Relaxed structures: Fe15GaGe4

The amount of Si in Fe15GaGe4 was varied, by putting it in place of one Ge atom (site 2 of 2) in cells of 40 and 20 atoms. In each cell the atoms and the lattice relaxed.

Fe15GaGe4 (P4/mmm), spin-polarized, relaxed in PBEsol:
{"group": "P4/mmm", "cell": {"a": 3.587, "c": 17.938}, "sites": [["Fe", "1a", 0, 0, 0], ["Fe", "2e", 0, 0.5, 0.5], ["Fe", "2g", 0, 0, 0.2011], ["Fe", "2g", 0, 0, 0.4003], ["Fe", "4i", 0, 0.5, 0.1006], ["Fe", "4i", 0, 0.5, 0.3005], ["Ga", "1c", 0.5, 0.5, 0], ["Ge", "2h", 0.5, 0.5, 0.2001], ["Ge", "2h", 0.5, 0.5, 0.4003]]}

Fe15GaGe4 (P4/mmm), spin-polarized, relaxed in HSE06:
{"group": "P4/mmm", "cell": {"a": 3.712, "c": 18.552}, "sites": [["Fe", "1a", 0, 0, 0], ["Fe", "2e", 0, 0.5, 0.5], ["Fe", "2g", 0, 0, 0.2005], ["Fe", "2g", 0, 0, 0.4], ["Fe", "4i", 0, 0.5, 0.1001], ["Fe", "4i", 0, 0.5, 0.3001], ["Ga", "1c", 0.5, 0.5, 0], ["Ge", "2h", 0.5, 0.5, 0.2], ["Ge", "2h", 0.5, 0.5, 0.3999]]}

Si substituting for Ge (site 2 of 2) in Fe15GaGe4 (P4/mmm), 12.5% Si, spin-polarized, relaxed in r2SCAN:
{"group": "I4mm", "cell": {"a": 5.162, "c": 36.522}, "sites": [["Fe", "4b", 0, 0.5, 0.0003], ["Fe", "4b", 0, 0.5, 0.1006], ["Fe", "4b", 0, 0.5, 0.1997], ["Fe", "4b", 0, 0.5, 0.2995], ["Fe", "4b", 0, 0.5, 0.4], ["Fe", "8c", 0.248, 0.248, 0.2491], ["Fe", "8c", 0.248, 0.248, 0.1505], ["Fe", "8c", 0.2498, 0.2498, 0.5503], ["Fe", "8c", 0.2498, 0.2498, 0.8499], ["Fe", "8c", 0.25, 0.25, 0.9502], ["Ga", "2a", 0, 0, 0.0002], ["Ga", "2a", 0, 0, 0.5002], ["Ge", "2a", 0, 0, 0.1], ["Ge", "2a", 0, 0, 0.2998], ["Ge", "2a", 0, 0, 0.4002], ["Ge", "2a", 0, 0, 0.6005], ["Ge", "2a", 0, 0, 0.6998], ["Ge", "2a", 0, 0, 0.7993], ["Ge", "2a", 0, 0, 0.9002], ["Si", "2a", 0, 0, 0.1998]]}

Si substituting for Ge (site 2 of 2) in Fe15GaGe4 (P4/mmm), 12.5% Si, spin-polarized, relaxed in PBEsol:
{"group": "I4mm", "cell": {"a": 5.066, "c": 35.792}, "sites": [["Fe", "4b", 0, 0.5, 0.0002], ["Fe", "4b", 0, 0.5, 0.1012], ["Fe", "4b", 0, 0.5, 0.2001], ["Fe", "4b", 0, 0.5, 0.2992], ["Fe", "4b", 0, 0.5, 0.3992], ["Fe", "8c", 0.2479, 0.2479, 0.2492], ["Fe", "8c", 0.2479, 0.2479, 0.151], ["Fe", "8c", 0.2497, 0.2497, 0.8494], ["Fe", "8c", 0.2497, 0.2497, 0.5507], ["Fe", "8c", 0.25, 0.25, 0.4497], ["Ga", "2a", 0, 0, 0.0002], ["Ga", "2a", 0, 0, 0.5002], ["Ge", "2a", 0, 0, 0.1004], ["Ge", "2a", 0, 0, 0.2995], ["Ge", "2a", 0, 0, 0.3997], ["Ge", "2a", 0, 0, 0.601], ["Ge", "2a", 0, 0, 0.7001], ["Ge", "2a", 0, 0, 0.7989], ["Ge", "2a", 0, 0, 0.8998], ["Si", "2a", 0, 0, 0.2001]]}

Si substituting for Ge (site 2 of 2) in Fe15GaGe4 (P4/mmm), 25% Si, spin-polarized, relaxed in r2SCAN:
20
Lattice="3.6456 0 0 0 3.6456 0 0 0 18.212" pbc="T T T"
Fe 0 0 0.019
Ga 1.823 1.823 0.017
Fe 1.823 0 1.851
Fe 0 1.823 1.851
Fe 0 0 3.693
Ge 1.823 1.823 3.676
Fe 1.823 0 5.513
Fe 0 1.823 5.513
Fe 0 0 7.273
Si 1.823 1.823 7.279
Fe 1.823 0 9.042
Fe 0 1.823 9.042
Fe 0 0 10.877
Ge 1.823 1.823 10.885
Fe 1.823 0 12.726
Fe 0 1.823 12.726
Fe 0 0 14.561
Ge 1.823 1.823 14.566
Fe 1.823 0 16.398
Fe 0 1.823 16.398

Si substituting for Ge (site 2 of 2) in Fe15GaGe4 (P4/mmm), 25% Si, spin-polarized, relaxed in PBEsol:
20
Lattice="3.5794 0 0 0 3.5794 0 0 0 17.8371" pbc="T T T"
Fe 0 0 0.015
Ga 1.79 1.79 0.016
Fe 1.79 0 1.824
Fe 0 1.79 1.824
Fe 0 0 3.634
Ge 1.79 1.79 3.617
Fe 1.79 0 5.416
Fe 0 1.79 5.416
Fe 0 0 7.14
Si 1.79 1.79 7.139
Fe 1.79 0 8.862
Fe 0 1.79 8.862
Ge 1.79 1.79 10.649
Fe 0 0 10.651
Fe 1.79 0 12.447
Fe 0 1.79 12.447
Fe 0 0 14.234
Ge 1.79 1.79 14.253
Fe 1.79 0 16.043
Fe 0 1.79 16.043

Si substituting for Ge (site 2 of 2) in Fe15GaGe4 (P4/mmm), 25% Si, spin-polarized, relaxed in HSE06:
20
Lattice="3.6381 0 0 0 3.6381 0 0 0 19.2239" pbc="T T T"
Fe 0 0 0.023
Ga 1.819 1.819 0.021
Fe 1.819 0 1.98
Fe 0 1.819 1.98
Fe 0 0 3.926
Ge 1.819 1.819 3.904
Fe 1.819 0 5.84
Fe 0 1.819 5.84
Fe 0 0 7.693
Si 1.819 1.819 7.694
Fe 1.819 0 9.547
Fe 0 1.819 9.547
Fe 0 0 11.472
Ge 1.819 1.819 11.477
Fe 1.819 0 13.404
Fe 0 1.819 13.404
Fe 0 0 15.335
Ge 1.819 1.819 15.352
Fe 1.819 0 17.288
Fe 0 1.819 17.288
